Relaxed structures: NbWRu6Si4

A uniaxial stress strained NbWRu6Si4 along [001]. Positive strain is tensile. The atoms and the rest of the lattice relaxed, so that the only stress is the imposed one.

NbWRu6Si4 (I4/mmm), relaxed in mBEEF (VASP):
{"group": "I4/mmm", "cell": {"a": 4.057, "c": 18.92}, "sites": [["Nb", "2a", 0, 0, 0], ["Ru", "4d", 0, 0.5, 0.25], ["Ru", "8g", 0, 0.5, 0.0988], ["Si", "4e", 0, 0, 0.1708], ["Si", "4e", 0, 0, 0.3285], ["W", "2b", 0, 0, 0.5]]}

NbWRu6Si4 (I4/mmm), relaxed in WC (SIESTA):
{"group": "I4/mmm", "cell": {"a": 4.097, "c": 19.052}, "sites": [["Nb", "2a", 0, 0, 0], ["Ru", "4d", 0, 0.5, 0.25], ["Ru", "8g", 0, 0.5, 0.0978], ["Si", "4e", 0, 0, 0.1703], ["Si", "4e", 0, 0, 0.3287], ["W", "2b", 0, 0, 0.5]]}

NbWRu6Si4 (I4/mmm), -1% uniaxial strain along [001], relaxed in PBEsol (our DFT code):
{"group": "I4/mmm", "cell": {"a": 4.091, "c": 18.786}, "sites": [["Nb", "2a", 0, 0, 0], ["Ru", "4d", 0, 0.5, 0.25], ["Ru", "8g", 0, 0.5, 0.0979], ["Si", "4e", 0, 0, 0.1703], ["Si", "4e", 0, 0, 0.3289], ["W", "2b", 0, 0, 0.5]]}

NbWRu6Si4 (I4/mmm), -1% uniaxial strain along [001], relaxed in r2SCAN (our DFT code):
{"group": "I4/mmm", "cell": {"a": 4.098, "c": 18.868}, "sites": [["Nb", "2a", 0, 0, 0], ["Ru", "4d", 0, 0.5, 0.25], ["Ru", "8g", 0, 0.5, 0.0985], ["Si", "4e", 0, 0, 0.1704], ["Si", "4e", 0, 0, 0.3288], ["W", "2b", 0, 0, 0.5]]}

NbWRu6Si4 (I4/mmm), -1% uniaxial strain along [001], relaxed in HSE06 (our DFT code):
{"group": "I4/mmm", "cell": {"a": 4.077, "c": 18.808}, "sites": [["Nb", "2a", 0, 0, 0], ["Ru", "4d", 0, 0.5, 0.25], ["Ru", "8g", 0, 0.5, 0.0989], ["Si", "4e", 0, 0, 0.1704], ["Si", "4e", 0, 0, 0.3289], ["W", "2b", 0, 0, 0.5]]}

NbWRu6Si4 (I4/mmm), -1% uniaxial strain along [001], relaxed in HISS (our DFT code):
{"group": "I4/mmm", "cell": {"a": 4.057, "c": 18.753}, "sites": [["Nb", "2a", 0, 0, 0], ["Ru", "4d", 0, 0.5, 0.25], ["Ru", "8g", 0, 0.5, 0.0994], ["Si", "4e", 0, 0, 0.1705], ["Si", "4e", 0, 0, 0.3289], ["W", "2b", 0, 0, 0.5]]}

NbWRu6Si4 (I4/mmm), -0.5% uniaxial strain along [001], relaxed in PBEsol (our DFT code):
{"group": "I4/mmm", "cell": {"a": 4.084, "c": 18.881}, "sites": [["Nb", "2a", 0, 0, 0], ["Ru", "4d", 0, 0.5, 0.25], ["Ru", "8g", 0, 0.5, 0.098], ["Si", "4e", 0, 0, 0.1703], ["Si", "4e", 0, 0, 0.3288], ["W", "2b", 0, 0, 0.5]]}

NbWRu6Si4 (I4/mmm), -0.5% uniaxial strain along [001], relaxed in mBEEF (VASP):
{"group": "I4/mmm", "cell": {"a": 4.063, "c": 18.828}, "sites": [["Nb", "2a", 0, 0, 0], ["Ru", "4d", 0, 0.5, 0.25], ["Ru", "8g", 0, 0.5, 0.0986], ["Si", "4e", 0, 0, 0.1708], ["Si", "4e", 0, 0, 0.3286], ["W", "2b", 0, 0, 0.5]]}

NbWRu6Si4 (I4/mmm), -0.5% uniaxial strain along [001], relaxed in r2SCAN (our DFT code):
{"group": "I4/mmm", "cell": {"a": 4.092, "c": 18.963}, "sites": [["Nb", "2a", 0, 0, 0], ["Ru", "4d", 0, 0.5, 0.25], ["Ru", "8g", 0, 0.5, 0.0987], ["Si", "4e", 0, 0, 0.1705], ["Si", "4e", 0, 0, 0.3287], ["W", "2b", 0, 0, 0.5]]}

NbWRu6Si4 (I4/mmm), -0.5% uniaxial strain along [001], relaxed in HSE06 (our DFT code):
{"group": "I4/mmm", "cell": {"a": 4.07, "c": 18.903}, "sites": [["Nb", "2a", 0, 0, 0], ["Ru", "4d", 0, 0.5, 0.25], ["Ru", "8g", 0, 0.5, 0.0991], ["Si", "4e", 0, 0, 0.1704], ["Si", "4e", 0, 0, 0.3288], ["W", "2b", 0, 0, 0.5]]}

NbWRu6Si4 (I4/mmm), -0.5% uniaxial strain along [001], relaxed in HISS (our DFT code):
{"group": "I4/mmm", "cell": {"a": 4.051, "c": 18.847}, "sites": [["Nb", "2a", 0, 0, 0], ["Ru", "4d", 0, 0.5, 0.25], ["Ru", "8g", 0, 0.5, 0.0996], ["Si", "4e", 0, 0, 0.1705], ["Si", "4e", 0, 0, 0.3289], ["W", "2b", 0, 0, 0.5]]}

NbWRu6Si4 (I4/mmm), +0.5% uniaxial strain along [001], relaxed in PBEsol (our DFT code):
{"group": "I4/mmm", "cell": {"a": 4.072, "c": 19.071}, "sites": [["Nb", "2a", 0, 0, 0], ["Ru", "4d", 0, 0.5, 0.25], ["Ru", "8g", 0, 0.5, 0.0983], ["Si", "4e", 0, 0, 0.1705], ["Si", "4e", 0, 0, 0.3286], ["W", "2b", 0, 0, 0.5]]}

NbWRu6Si4 (I4/mmm), +0.5% uniaxial strain along [001], relaxed in r2SCAN (our DFT code):
{"group": "I4/mmm", "cell": {"a": 4.079, "c": 19.154}, "sites": [["Nb", "2a", 0, 0, 0], ["Ru", "4d", 0, 0.5, 0.25], ["Ru", "8g", 0, 0.5, 0.0991], ["Si", "4e", 0, 0, 0.1706], ["Si", "4e", 0, 0, 0.3285], ["W", "2b", 0, 0, 0.5]]}

NbWRu6Si4 (I4/mmm), +0.5% uniaxial strain along [001], relaxed in HSE06 (our DFT code):
{"group": "I4/mmm", "cell": {"a": 4.059, "c": 19.093}, "sites": [["Nb", "2a", 0, 0, 0], ["Ru", "4d", 0, 0.5, 0.25], ["Ru", "8g", 0, 0.5, 0.0995], ["Si", "4e", 0, 0, 0.1705], ["Si", "4e", 0, 0, 0.3287], ["W", "2b", 0, 0, 0.5]]}

NbWRu6Si4 (I4/mmm), +0.5% uniaxial strain along [001], relaxed in HISS (our DFT code):
{"group": "I4/mmm", "cell": {"a": 4.04, "c": 19.037}, "sites": [["Nb", "2a", 0, 0, 0], ["Ru", "4d", 0, 0.5, 0.25], ["Ru", "8g", 0, 0.5, 0.0999], ["Si", "4e", 0, 0, 0.1706], ["Si", "4e", 0, 0, 0.3287], ["W", "2b", 0, 0, 0.5]]}

NbWRu6Si4 (I4/mmm), +1% uniaxial strain along [001], relaxed in PBEsol (our DFT code):
{"group": "I4/mmm", "cell": {"a": 4.065, "c": 19.166}, "sites": [["Nb", "2a", 0, 0, 0], ["Ru", "4d", 0, 0.5, 0.25], ["Ru", "8g", 0, 0.5, 0.0985], ["Si", "4e", 0, 0, 0.1706], ["Si", "4e", 0, 0, 0.3285], ["W", "2b", 0, 0, 0.5]]}

NbWRu6Si4 (I4/mmm), +1% uniaxial strain along [001], relaxed in r2SCAN (our DFT code):
{"group": "I4/mmm", "cell": {"a": 4.073, "c": 19.249}, "sites": [["Nb", "2a", 0, 0, 0], ["Ru", "4d", 0, 0.5, 0.25], ["Ru", "8g", 0, 0.5, 0.0992], ["Si", "4e", 0, 0, 0.1707], ["Si", "4e", 0, 0, 0.3284], ["W", "2b", 0, 0, 0.5]]}

NbWRu6Si4 (I4/mmm), +1% uniaxial strain along [001], relaxed in HSE06 (our DFT code):
{"group": "I4/mmm", "cell": {"a": 4.053, "c": 19.188}, "sites": [["Nb", "2a", 0, 0, 0], ["Ru", "4d", 0, 0.5, 0.25], ["Ru", "8g", 0, 0.5, 0.0996], ["Si", "4e", 0, 0, 0.1706], ["Si", "4e", 0, 0, 0.3286], ["W", "2b", 0, 0, 0.5]]}

NbWRu6Si4 (I4/mmm), +1% uniaxial strain along [001], relaxed in HISS (our DFT code):
{"group": "I4/mmm", "cell": {"a": 4.034, "c": 19.132}, "sites": [["Nb", "2a", 0, 0, 0], ["Ru", "4d", 0, 0.5, 0.25], ["Ru", "8g", 0, 0.5, 0.1001], ["Si", "4e", 0, 0, 0.1706], ["Si", "4e", 0, 0, 0.3287], ["W", "2b", 0, 0, 0.5]]}

NbWRu6Si4 (I4/mmm), +1% uniaxial strain along [001], relaxed in WC (SIESTA):
{"group": "I4/mmm", "cell": {"a": 4.085, "c": 19.236}, "sites": [["Nb", "2a", 0, 0, 0], ["Ru", "4d", 0, 0.5, 0.25], ["Ru", "8g", 0, 0.5, 0.0981], ["Si", "4e", 0, 0, 0.1704], ["Si", "4e", 0, 0, 0.3286], ["W", "2b", 0, 0, 0.5]]}

NbWRu6Si4 (I4/mmm), +1% uniaxial strain along [001], other dimensions held, relaxed in PBEsol (our DFT code):
{"group": "I4/mmm", "cell": {"a": 4.078, "c": 19.166}, "sites": [["Nb", "2a", 0, 0, 0], ["Ru", "4d", 0, 0.5, 0.25], ["Ru", "8g", 0, 0.5, 0.0985], ["Si", "4e", 0, 0, 0.1705], ["Si", "4e", 0, 0, 0.3285], ["W", "2b", 0, 0, 0.5]]}

NbWRu6Si4 (I4/mmm), +1% uniaxial strain along [001], other dimensions held, relaxed in r2SCAN (our DFT code):
{"group": "I4/mmm", "cell": {"a": 4.086, "c": 19.249}, "sites": [["Nb", "2a", 0, 0, 0], ["Ru", "4d", 0, 0.5, 0.25], ["Ru", "8g", 0, 0.5, 0.0992], ["Si", "4e", 0, 0, 0.1706], ["Si", "4e", 0, 0, 0.3285], ["W", "2b", 0, 0, 0.5]]}

NbWRu6Si4 (I4/mmm), +1% uniaxial strain along [001], other dimensions held, relaxed in HSE06 (our DFT code):
{"group": "I4/mmm", "cell": {"a": 4.064, "c": 19.188}, "sites": [["Nb", "2a", 0, 0, 0], ["Ru", "4d", 0, 0.5, 0.25], ["Ru", "8g", 0, 0.5, 0.0996], ["Si", "4e", 0, 0, 0.1705], ["Si", "4e", 0, 0, 0.3287], ["W", "2b", 0, 0, 0.5]]}

NbWRu6Si4 (I4/mmm), +1% uniaxial strain along [001], other dimensions held, relaxed in HISS (our DFT code):
{"group": "I4/mmm", "cell": {"a": 4.045, "c": 19.132}, "sites": [["Nb", "2a", 0, 0, 0], ["Ru", "4d", 0, 0.5, 0.25], ["Ru", "8g", 0, 0.5, 0.1], ["Si", "4e", 0, 0, 0.1706], ["Si", "4e", 0, 0, 0.3287], ["W", "2b", 0, 0, 0.5]]}
